Relaxed structures: NaGe5

A uniaxial stress strained NaGe5 along [110]. Positive strain is tensile. The atoms and the rest of the lattice relaxed, so that the only stress is the imposed one.

NaGe5 (P-421m), relaxed in LDA (VASP):
{"group": "P-42_1m", "cell": {"a": 5.569, "c": 7.762}, "sites": [["Ge", "2a", 0, 0, 0], ["Ge", "4e", 0.1542, 0.3458, 0.1794], ["Ge", "4e", 0.2411, 0.2589, 0.4923], ["Na", "2c", 0, 0.5, 0.7956]]}

NaGe5 (P-421m), -2% uniaxial strain along [110], relaxed in r2SCAN (VASP):
{"group": "Cmm2", "cell": {"a": 7.786, "b": 7.961, "c": 7.884}, "sites": [["Ge", "4c", 0.25, 0.25, 0.0007], ["Ge", "4d", 0.1546, 0, 0.1762], ["Ge", "4d", 0.2369, 0, 0.4869], ["Ge", "4e", 0, 0.2644, 0.5131], ["Ge", "4e", 0, 0.3467, 0.823], ["Na", "2a", 0, 0, 0.7903], ["Na", "2b", 0, 0.5, 0.2098]]}

NaGe5 (P-421m), -2% uniaxial strain along [110], relaxed in PBEsol (GPAW):
{"group": "Cmm2", "cell": {"a": 7.77, "b": 7.949, "c": 7.853}, "sites": [["Ge", "4c", 0.25, 0.25, 0.0009], ["Ge", "4d", 0.1551, 0, 0.1798], ["Ge", "4d", 0.2415, 0, 0.4917], ["Ge", "4e", 0, 0.2591, 0.5082], ["Ge", "4e", 0, 0.3464, 0.8192], ["Na", "2a", 0, 0, 0.7964], ["Na", "2b", 0, 0.5, 0.2041]]}

NaGe5 (P-421m), -2% uniaxial strain along [110], relaxed in LDA (VASP):
{"group": "Cmm2", "cell": {"a": 7.718, "b": 7.899, "c": 7.798}, "sites": [["Ge", "4c", 0.25, 0.25, 0.0009], ["Ge", "4d", 0.1555, 0, 0.1795], ["Ge", "4d", 0.2415, 0, 0.4919], ["Ge", "4e", 0, 0.2591, 0.5081], ["Ge", "4e", 0, 0.3461, 0.8194], ["Na", "2a", 0, 0, 0.7955], ["Na", "2b", 0, 0.5, 0.205]]}

NaGe5 (P-421m), -1% uniaxial strain along [110], relaxed in r2SCAN (VASP):
{"group": "Cmm2", "cell": {"a": 7.866, "b": 7.952, "c": 7.868}, "sites": [["Ge", "4c", 0.25, 0.25, 0.0005], ["Ge", "4d", 0.154, 0, 0.1762], ["Ge", "4d", 0.2366, 0, 0.4872], ["Ge", "4e", 0, 0.2642, 0.5129], ["Ge", "4e", 0, 0.3466, 0.8236], ["Na", "2a", 0, 0, 0.7903], ["Na", "2b", 0, 0.5, 0.2091]]}

NaGe5 (P-421m), -1% uniaxial strain along [110], relaxed in PBEsol (GPAW):
{"group": "Cmm2", "cell": {"a": 7.85, "b": 7.938, "c": 7.836}, "sites": [["Ge", "4c", 0.25, 0.25, 0.0004], ["Ge", "4d", 0.1545, 0, 0.1797], ["Ge", "4d", 0.2412, 0, 0.4919], ["Ge", "4e", 0, 0.2591, 0.5081], ["Ge", "4e", 0, 0.3462, 0.8198], ["Na", "2a", 0, 0, 0.7965], ["Na", "2b", 0, 0.5, 0.2037]]}

NaGe5 (P-421m), -1% uniaxial strain along [110], relaxed in LDA (VASP):
{"group": "Cmm2", "cell": {"a": 7.797, "b": 7.886, "c": 7.779}, "sites": [["Ge", "4c", 0.25, 0.25, 0.0005], ["Ge", "4d", 0.1548, 0, 0.1796], ["Ge", "4d", 0.2414, 0, 0.4922], ["Ge", "4e", 0, 0.2591, 0.5078], ["Ge", "4e", 0, 0.3459, 0.8201], ["Na", "2a", 0, 0, 0.7951], ["Na", "2b", 0, 0.5, 0.2047]]}

NaGe5 (P-421m), +1% uniaxial strain along [110], relaxed in r2SCAN (VASP):
{"group": "Cmm2", "cell": {"a": 7.94, "b": 8.025, "c": 7.833}, "sites": [["Ge", "4c", 0.25, 0.25, 0.0004], ["Ge", "4d", 0.1536, 0.5, 0.1758], ["Ge", "4d", 0.2362, 0.5, 0.4877], ["Ge", "4e", 0, 0.153, 0.8241], ["Ge", "4e", 0, 0.2354, 0.5124], ["Na", "2a", 0, 0, 0.2073], ["Na", "2b", 0, 0.5, 0.7921]]}

NaGe5 (P-421m), +1% uniaxial strain along [110], relaxed in PBEsol (GPAW):
{"group": "Cmm2", "cell": {"a": 7.92, "b": 8.008, "c": 7.804}, "sites": [["Ge", "4c", 0.25, 0.25, 0.0004], ["Ge", "4d", 0.154, 0.5, 0.179], ["Ge", "4d", 0.2411, 0.5, 0.4922], ["Ge", "4e", 0, 0.1533, 0.8205], ["Ge", "4e", 0, 0.2407, 0.5078], ["Na", "2a", 0, 0, 0.2033], ["Na", "2b", 0, 0.5, 0.7967]]}

NaGe5 (P-421m), +1% uniaxial strain along [110], relaxed in LDA (VASP):
{"group": "Cmm2", "cell": {"a": 7.866, "b": 7.954, "c": 7.745}, "sites": [["Ge", "4c", 0.25, 0.25, 0.0005], ["Ge", "4d", 0.1543, 0.5, 0.1789], ["Ge", "4d", 0.2413, 0.5, 0.4925], ["Ge", "4e", 0, 0.1536, 0.8207], ["Ge", "4e", 0, 0.2407, 0.5075], ["Na", "2a", 0, 0, 0.2041], ["Na", "2b", 0, 0.5, 0.7959]]}

NaGe5 (P-421m), +2% uniaxial strain along [110], relaxed in r2SCAN (VASP):
{"group": "Cmm2", "cell": {"a": 7.933, "b": 8.104, "c": 7.82}, "sites": [["Ge", "4c", 0.25, 0.25, 0.001], ["Ge", "4d", 0.1536, 0.5, 0.1754], ["Ge", "4d", 0.2367, 0.5, 0.4877], ["Ge", "4e", 0, 0.1525, 0.8244], ["Ge", "4e", 0, 0.2347, 0.5123], ["Na", "2a", 0, 0, 0.2069], ["Na", "2b", 0, 0.5, 0.7914]]}

NaGe5 (P-421m), +2% uniaxial strain along [110], relaxed in PBEsol (GPAW):
{"group": "Cmm2", "cell": {"a": 7.911, "b": 8.087, "c": 7.788}, "sites": [["Ge", "4c", 0.25, 0.25, 0.0009], ["Ge", "4d", 0.1541, 0.5, 0.1785], ["Ge", "4d", 0.2413, 0.5, 0.4923], ["Ge", "4e", 0, 0.1527, 0.8207], ["Ge", "4e", 0, 0.2404, 0.5077], ["Na", "2a", 0, 0, 0.2031], ["Na", "2b", 0, 0.5, 0.7968]]}

NaGe5 (P-421m), +2% uniaxial strain along [110], relaxed in LDA (VASP):
{"group": "Cmm2", "cell": {"a": 7.856, "b": 8.033, "c": 7.729}, "sites": [["Ge", "4c", 0.25, 0.25, 0.001], ["Ge", "4d", 0.1544, 0.5, 0.1784], ["Ge", "4d", 0.2416, 0.5, 0.4926], ["Ge", "4e", 0, 0.1531, 0.8209], ["Ge", "4e", 0, 0.2403, 0.5073], ["Na", "2a", 0, 0, 0.2038], ["Na", "2b", 0, 0.5, 0.796]]}

NaGe5 (P-421m), +2% uniaxial strain along [110], other dimensions held, relaxed in r2SCAN (VASP):
{"group": "Cmm2", "cell": {"a": 7.945, "b": 8.104, "c": 7.848}, "sites": [["Ge", "4c", 0.25, 0.25, 0.001], ["Ge", "4d", 0.1536, 0.5, 0.1754], ["Ge", "4d", 0.2367, 0.5, 0.4872], ["Ge", "4e", 0, 0.1526, 0.8248], ["Ge", "4e", 0, 0.2343, 0.5131], ["Na", "2a", 0, 0, 0.2072], ["Na", "2b", 0, 0.5, 0.7899]]}

NaGe5 (P-421m), +2% uniaxial strain along [110], other dimensions held, relaxed in PBEsol (GPAW):
{"group": "Cmm2", "cell": {"a": 7.929, "b": 8.087, "c": 7.82}, "sites": [["Ge", "4c", 0.25, 0.25, 0.0008], ["Ge", "4d", 0.154, 0.5, 0.1783], ["Ge", "4d", 0.2408, 0.5, 0.4915], ["Ge", "4e", 0, 0.1528, 0.821], ["Ge", "4e", 0, 0.2399, 0.5084], ["Na", "2a", 0, 0, 0.2037], ["Na", "2b", 0, 0.5, 0.7963]]}

NaGe5 (P-421m), +2% uniaxial strain along [110], other dimensions held, relaxed in LDA (VASP):
{"group": "Cmm2", "cell": {"a": 7.875, "b": 8.033, "c": 7.762}, "sites": [["Ge", "4c", 0.25, 0.25, 0.0008], ["Ge", "4d", 0.1544, 0.5, 0.1781], ["Ge", "4d", 0.2409, 0.5, 0.4918], ["Ge", "4e", 0, 0.1531, 0.8212], ["Ge", "4e", 0, 0.2399, 0.5082], ["Na", "2a", 0, 0, 0.2047], ["Na", "2b", 0, 0.5, 0.7953]]}
